Relaxed structures: NiS

A uniaxial stress strained NiS along [1-100]. Positive strain is tensile. The atoms and the rest of the lattice relaxed, so that the only stress is the imposed one.

NiS (P63/mmc), -1.5% uniaxial strain along [1-100], relaxed in PBE (VASP):
{"group": "Cmcm", "cell": {"a": 3.486, "b": 5.885, "c": 5.203}, "sites": [["Ni", "4a", 0, 0, 0], ["S", "4c", 0, 0.3333, 0.25]]}

NiS (P63/mmc), -0.75% uniaxial strain along [1-100], relaxed in PBE (VASP):
{"group": "Cmcm", "cell": {"a": 3.468, "b": 5.93, "c": 5.197}, "sites": [["Ni", "4a", 0, 0, 0], ["S", "4c", 0, 0.3332, 0.25]]}

NiS (P63/mmc), +0.75% uniaxial strain along [1-100], relaxed in PBE (VASP):
{"group": "C2/m", "cell": {"a": 6.02, "b": 3.431, "c": 5.186, "beta": 90.01}, "sites": [["Ni", "2a", 0, 0, 0], ["Ni", "2c", 0, 0, 0.5], ["S", "4i", 0.1665, 0.5, 0.25]]}

NiS (P63/mmc), +1.5% uniaxial strain along [1-100], relaxed in PBE (VASP):
{"group": "C2/m", "cell": {"a": 6.064, "b": 3.414, "c": 5.181, "beta": 90.06}, "sites": [["Ni", "2a", 0, 0, 0], ["Ni", "2c", 0, 0, 0.5], ["S", "4i", 0.1662, 0.5, 0.25]]}

NiS (P63/mmc), +1.5% uniaxial strain along [1-100], other dimensions held, relaxed in PBE (VASP):
{"group": "Cmcm", "cell": {"a": 3.45, "b": 6.064, "c": 5.191}, "sites": [["Ni", "4a", 0, 0, 0], ["S", "4c", 0, 0.3338, 0.75]]}
